Relaxed structures: GeSe

In a sheet of GeSe, a fraction x of the Se atoms was replaced by S. Every composition used one cell of 8 atoms with 4 of these sites, and the atoms and the in-plane lattice relaxed.

A sheet of Ge4Se3S, relaxed in PBE (GPAW):
8
Lattice="4.2668 3.9248 0 -4.2668 3.9248 0 0 0 15.551" pbc="T T F"
Se 2.192 2.931 6.506
Se -2.075 2.956 6.506
Ge 0.409 0.981 6.557
Ge 0.405 4.906 6.599
S 0.001 0.981 8.927
Ge -1.657 2.861 9.005
Ge 2.61 3.026 9.005
Se 0.095 4.906 9.1

A sheet of Ge2SeS, relaxed in PBE (GPAW):
8
Lattice="4.2939 3.8561 0 -4.2991 3.8621 0 0 0 15.5164" pbc="T T F"
Ge 0.467 0.888 6.549
Se 2.226 2.91 6.471
Ge 0.463 4.894 6.512
S -2.166 2.884 6.643
S -0.019 4.812 8.873
Se 0.079 0.982 9.045
Ge 2.614 2.816 8.968
Ge -1.684 2.966 9.004

A sheet of Ge4SeS3, relaxed in PBE (GPAW):
8
Lattice="4.3446 3.7699 0 -4.3446 3.7699 0 0 0 15.4818" pbc="T T F"
Ge 0.464 0.878 6.507
Se 2.23 2.827 6.499
Ge 0.464 4.776 6.507
S -2.207 2.827 6.667
S 0.004 0.957 8.866
S 0.004 4.698 8.866
Ge -1.647 2.827 9.022
Ge 2.706 2.827 8.993

A sheet of GeS, relaxed in PBE (GPAW):
8
Lattice="4.3699 3.6852 0 -4.3699 3.6852 0 0 0 15.4472" pbc="T T F"
Ge 0.52 0.921 6.453
Ge 0.52 4.607 6.453
S -2.197 2.764 6.638
S 2.173 2.764 6.638
S -0.012 0.921 8.809
S -0.012 4.607 8.809
Ge -1.665 2.764 8.995
Ge 2.705 2.764 8.995
